Computed properties of Ba2ZnSn (P21/m)

The starting structure is a calculated one from the Alexandria database (agm005760717).

How was it computed?
We optimised the atoms and lattice with plane-wave r2SCAN in our DFT code, keeping the symmetry. For comparison we relaxed it with PBEsol (our DFT code) and the machine-learned potential PET-OMat-S.

Computing times, on virtual CPUs of a shared AMD EPYC server
Method | k-points | One run
r2SCAN (our DFT code) | 4×5×3 | 78 s on 1 CPU
r2SCAN (VASP) | 4×5×3 | not given
PBEsol (our DFT code) | 4×5×3 | 38 s on 1 CPU
r2SCAN+SOC (our DFT code) | 4×5×3 | 1.9 min on 4 CPUs
PET-OMat-S | n/a | under 1 s on 1 CPU
One run is the wall time to compute the 8-atom cell from scratch, at fixed geometry with those k-points, plus any analysis of its bands, orbitals and charges, which differs between methods.

What does the calculation predict?
Formation energy (eV/atom): r2SCAN gives −0.537, PBEsol gives −0.450, PET-OMat-S gives −0.446
Volume per atom (Å³): r2SCAN gives 38.25, PBEsol gives 36.01, PET-OMat-S gives 38.79
Bulk modulus (GPa): PBEsol gives 23, PET-OMat-S gives 19
Shear modulus (GPa): PBEsol gives 12, PET-OMat-S gives 10
Debye temperature from elasticity (K): PBEsol gives 153, PET-OMat-S gives 138
Highest TO phonon at Γ (cm⁻¹): PBEsol gives 132, PET-OMat-S gives 108

It has no band gap in r2SCAN.

What is known of its stability?
At 0 K, PBEsol finds no imaginary vibration at the zone centre.

Where are the atoms?
The crystal is monoclinic (P21/m). Its primitive cell in extended XYZ format, in Å:
8
Lattice="7.0735 0 -0.0236 0 4.8387 0 -3.1569 0 8.9508" pbc="T T T"
Zn 1.899 3.629 6.951
Zn 2.018 1.21 1.976
Sn 3.615 3.629 2.541
Sn 0.301 1.21 6.386
Ba 0.174 3.629 3.74
Ba 3.743 1.21 5.187
Ba -1.387 3.629 8.404
Ba 5.304 1.21 0.523